Relaxed structures: Al2Cu

One point defect at a time was put into Al2Cu: Cu-on-Al antisite (next to 6 Al and 6 Cu); C interstitial. The perfect cell has 36 atoms. Its lattice was held, and the atoms relaxed.

A neutral Cu-on-Al antisite (next to 6 Al and 6 Cu) in Al2Cu (C2/m), 36-atom cell, relaxed in PBE (VASP):
36
Lattice="-5.4405 -4.2124 -4.5611 5.4405 -4.2124 4.5611 -3.005 0 8.9919" pbc="T T T"
Cu -4.64 -4.241 -3.363
Al -3.105 -4.197 -1.181
Al -1.413 -4.208 1.014
Al -1.413 -1.409 1.014
Al -3.866 -5.622 1.108
Al -3.944 -2.808 1.053
Al -1.353 -7.021 1.153
Cu 0.8 -5.588 1.198
Cu -6.139 -4.216 1.192
Cu 0.782 -2.808 1.266
Cu -2.287 -2.808 3.225
Cu -2.288 -5.643 3.287
Al -4.546 -4.213 3.332
Cu 0.027 -7.021 3.428
Al 2.336 -5.631 3.38
Al 2.371 -2.808 3.43
Al -0.121 -4.276 3.471
Al -0.121 -1.34 3.471
Al -2.885 -7.021 5.531
Al -2.875 -4.21 5.512
Al -2.875 -1.407 5.512
Al -5.392 -5.62 5.592
Al -5.379 -2.808 5.562
Al 1.574 -4.207 5.669
Cu -0.673 -2.808 5.734
Cu -0.699 -5.612 5.754
Cu -3.834 -2.808 7.715
Cu -3.829 -5.623 7.767
Cu 3.152 -4.186 7.848
Al 0.894 -5.615 7.893
Al 0.873 -2.808 7.918
Al -1.618 -7.021 7.96
Al -1.631 -4.207 7.966
Al -1.631 -1.41 7.966
Al 0.048 -4.209 10.154
Cu 1.611 -4.206 12.328

A neutral C interstitial in Al2Cu (C2/m), 36-atom cell, relaxed in PBE (VASP):
37
Lattice="-5.4405 -4.2124 -4.5611 5.4405 -4.2124 4.5611 -3.005 0 8.9919" pbc="T T T"
Cu -4.64 -4.298 -3.243
Al -3.083 -4.255 -1.132
Al -1.338 -7.045 1
Al -1.338 -4.264 1
Al -3.836 -5.654 1.117
Al -3.875 -2.871 1.108
Al -1.391 -1.442 1.094
Cu -6.096 -4.211 1.316
Cu 0.801 -2.798 1.318
Cu 0.786 -5.654 1.483
Cu -2.294 -2.897 3.234
Cu -2.282 -5.654 3.313
Al -4.522 -4.299 3.368
Al 2.357 -2.842 3.429
Al -0.098 -7.072 3.491
Al 2.413 -5.654 3.503
Al -0.098 -4.236 3.491
Al -0.145 -1.442 3.575
Al -2.845 -7.066 5.536
Al -2.845 -4.243 5.536
Al -2.749 -1.442 5.53
Al -5.4 -5.654 5.595
Cu -0.66 -5.654 5.631
Al 1.566 -4.226 5.669
Al -5.325 -2.894 5.655
Cu -0.656 -2.885 5.877
Cu -3.863 -5.654 7.633
Cu 3.146 -4.199 7.795
Cu -3.82 -2.841 7.773
Al 1.042 -5.654 7.85
Al 0.919 -2.797 7.929
Al -1.675 -7.083 7.985
Al -1.675 -4.226 7.985
Al -1.622 -1.442 8.03
C -0.625 -5.654 8.98
Al 0.115 -4.203 10.216
Cu 1.621 -4.255 12.334
